Computed properties of TaNb2Ge6 (C222)

TaNb2Ge6 was modelled from TaGe2 (P6222) by replacing 66.7% of the Ta by Nb in an ordered pattern.

Method
The DFT code relaxed the cell in PBE, with the DFT code's soft PAW datasets, plane waves to 420 eV, Gaussian smearing of 0.1 eV. A copy was also relaxed with the machine-learned potential PET-MAD-S 1.6.

Computing times, on virtual CPUs of a shared Intel Xeon (Granite Rapids) server
Method | k-points | One run
PBE | 7×7×4 | 2.8 min on 1 CPU
PET-MAD-S 1.6 | n/a | under 1 s on 1 CPU
One run is the wall time to compute the 9-atom cell from scratch, at fixed geometry with those k-points, plus any analysis of its bands, orbitals and charges, which differs between methods.

The density of states is a broadened average over interpolated bands, and can be 20% or more from the value at the Fermi level itself.

Structure
The crystal is orthorhombic, C222 (No. 21), with a = 5.002 Å, b = 8.667 Å, c = 6.824 Å. Its sites are Ge 8l (0.246, 0.083, 0.166), 4h (0, 0.164, 1/2); Nb 4k (1/4, 3/4, 0.168); Ta 2c (0, 1/2, 1/2).

Properties
Property | PBE | PET-MAD-S 1.6
Formation energy (eV/atom) | −0.307 | −0.284
Volume per atom (Å³) | 16.43 | 16.07
Bulk modulus (GPa) | 146 | 139
Density of states within 0.4 eV of E_F (states/eV per atom) | 0.36 | n/a
Shear modulus (GPa) | 107 | 116

It has no band gap in PBE, and the states at the Fermi level are mainly Nb d, Ge p and Ta d.

Stability
At 0 K, PBE finds no imaginary vibration at the zone centre.